Relaxed structures: ScPdZn4

One point defect at a time was put into ScPdZn4: Zn vacancy; Sc-on-Zn antisite; Pd vacancy. The perfect cell has 24 atoms. Its lattice was held, and the atoms relaxed.

ScPdZn4 (F-43m), relaxed in r2SCAN:
{"group": "F-43m", "cell": {"a": 7.11}, "sites": [["Pd", "4d", 0.25, 0.25, 0.75], ["Sc", "4a", 0, 0, 0], ["Zn", "16e", 0.1246, 0.1246, 0.3754]]}

ScPdZn4 (F-43m), relaxed in PBEsol:
{"group": "F-43m", "cell": {"a": 7.065}, "sites": [["Pd", "4d", 0.25, 0.25, 0.75], ["Sc", "4a", 0, 0, 0], ["Zn", "16e", 0.1246, 0.1246, 0.3754]]}

A neutral Zn vacancy in ScPdZn4 (F-43m), 24-atom cell, relaxed in r2SCAN:
{"group": "R3m", "cell": {"a": 10.056, "c": 12.316}, "sites": [["Pd", "3a", 0, 0, 0.2417], ["Pd", "9b", 0.1702, 0.3404, 0.5831], ["Sc", "3a", 0, 0, 0.993], ["Sc", "9b", 0.0056, 0.5028, 0.0033], ["Zn", "9b", 0.0004, 0.5002, 0.624], ["Zn", "9b", 0.0825, 0.1651, 0.7795], ["Zn", "9b", 0.1623, 0.0812, 0.473], ["Zn", "18c", 0.0821, 0.4153, 0.7919]]}

A neutral Zn vacancy in ScPdZn4 (F-43m), 24-atom cell, relaxed in PBEsol:
{"group": "R3m", "cell": {"a": 9.992, "c": 12.237}, "sites": [["Pd", "3a", 0, 0, 0.2413], ["Pd", "9b", 0.1705, 0.341, 0.5828], ["Sc", "3a", 0, 0, 0.9918], ["Sc", "9b", 0.0084, 0.5042, 0.004], ["Zn", "9b", 0.0007, 0.5004, 0.6238], ["Zn", "9b", 0.0825, 0.1651, 0.7772], ["Zn", "9b", 0.1627, 0.0813, 0.476], ["Zn", "18c", 0.0823, 0.4155, 0.7918]]}

A neutral Sc-on-Zn antisite in ScPdZn4 (F-43m), 24-atom cell, relaxed in r2SCAN:
{"group": "R3m", "cell": {"a": 10.056, "c": 12.316}, "sites": [["Pd", "3a", 0, 0, 0.2418], ["Pd", "9b", 0.0057, 0.5028, 0.2487], ["Sc", "3a", 0, 0, 0.0029], ["Sc", "3a", 0, 0, 0.6212], ["Sc", "9b", 0.0016, 0.5008, 0.0047], ["Zn", "9b", 0.0058, 0.5029, 0.6247], ["Zn", "9b", 0.0841, 0.1682, 0.7949], ["Zn", "9b", 0.1688, 0.0844, 0.4486], ["Zn", "18c", 0.0838, 0.4166, 0.7949]]}

A neutral Sc-on-Zn antisite in ScPdZn4 (F-43m), 24-atom cell, relaxed in PBEsol:
{"group": "R3m", "cell": {"a": 9.992, "c": 12.237}, "sites": [["Pd", "3a", 0, 0, 0.2412], ["Pd", "9b", 0.0017, 0.5008, 0.2493], ["Sc", "3a", 0, 0, 0.0031], ["Sc", "3a", 0, 0, 0.6208], ["Sc", "9b", 0.0012, 0.5006, 0.0044], ["Zn", "9b", 0.0057, 0.5028, 0.6248], ["Zn", "9b", 0.084, 0.168, 0.7946], ["Zn", "9b", 0.1682, 0.0841, 0.4487], ["Zn", "18c", 0.0835, 0.4164, 0.7949]]}

A neutral Pd vacancy in ScPdZn4 (F-43m), 24-atom cell, relaxed in r2SCAN:
{"group": "P-43m", "cell": {"a": 7.11}, "sites": [["Pd", "3d", 0, 0, 0.5], ["Sc", "4e", 0.2591, 0.2591, 0.7409], ["Zn", "4e", 0.1258, 0.1258, 0.1258], ["Zn", "12i", 0.1256, 0.3743, 0.3743]]}

A neutral Pd vacancy in ScPdZn4 (F-43m), 24-atom cell, relaxed in PBEsol:
{"group": "P-43m", "cell": {"a": 7.065}, "sites": [["Pd", "3d", 0, 0, 0.5], ["Sc", "4e", 0.2591, 0.2591, 0.7409], ["Zn", "4e", 0.1257, 0.1257, 0.1257], ["Zn", "12i", 0.1255, 0.3743, 0.3743]]}
